Relaxed structures: Zr5VAu2

In Zr5VAu2, every V atom was replaced by Nb or Ta. Each began in the structure of Zr5VAu2, and the atoms and the lattice relaxed within its symmetry.

Zr5VAu2 (P-4m2), spin-polarized, not the ground state, relaxed in BEEF-vdW (VASP):
{"group": "P-4m2", "cell": {"a": 5.467, "c": 5.414}, "sites": [["Au", "2g", 0, 0.5, 0.2444], ["V", "1c", 0.5, 0.5, 0.5], ["Zr", "1b", 0.5, 0.5, 0], ["Zr", "4j", 0, 0.2526, 0.7413]]}

Zr5NbAu2 (P-4m2), relaxed in BEEF-vdW (VASP):
{"group": "P-4m2", "cell": {"a": 5.501, "c": 5.46}, "sites": [["Au", "2g", 0, 0.5, 0.2459], ["Nb", "1c", 0.5, 0.5, 0.5], ["Zr", "1b", 0.5, 0.5, 0], ["Zr", "4j", 0, 0.2519, 0.744]]}

Zr5NbAu2 (P-4m2), relaxed in HSE06 (our DFT code):
{"group": "P-4m2", "cell": {"a": 5.462, "c": 5.417}, "sites": [["Au", "2g", 0, 0.5, 0.248], ["Nb", "1c", 0.5, 0.5, 0.5], ["Zr", "1b", 0.5, 0.5, 0], ["Zr", "4j", 0, 0.2527, 0.745]]}

Zr5TaAu2 (P-4m2), relaxed in PBEsol (our DFT code):
{"group": "P-4m2", "cell": {"a": 5.395, "c": 5.401}, "sites": [["Au", "2g", 0, 0.5, 0.2482], ["Ta", "1c", 0.5, 0.5, 0.5], ["Zr", "1b", 0.5, 0.5, 0], ["Zr", "4j", 0, 0.2526, 0.7442]]}

Zr5TaAu2 (P-4m2), relaxed in BEEF-vdW (VASP):
{"group": "P-4m2", "cell": {"a": 5.484, "c": 5.486}, "sites": [["Au", "2g", 0, 0.5, 0.247], ["Ta", "1c", 0.5, 0.5, 0.5], ["Zr", "1b", 0.5, 0.5, 0], ["Zr", "4j", 0, 0.2527, 0.7434]]}

Zr5TaAu2 (P-4m2), relaxed in HSE06 (our DFT code):
{"group": "P-4m2", "cell": {"a": 5.446, "c": 5.444}, "sites": [["Au", "2g", 0, 0.5, 0.2499], ["Ta", "1c", 0.5, 0.5, 0.5], ["Zr", "1b", 0.5, 0.5, 0], ["Zr", "4j", 0, 0.2534, 0.7447]]}
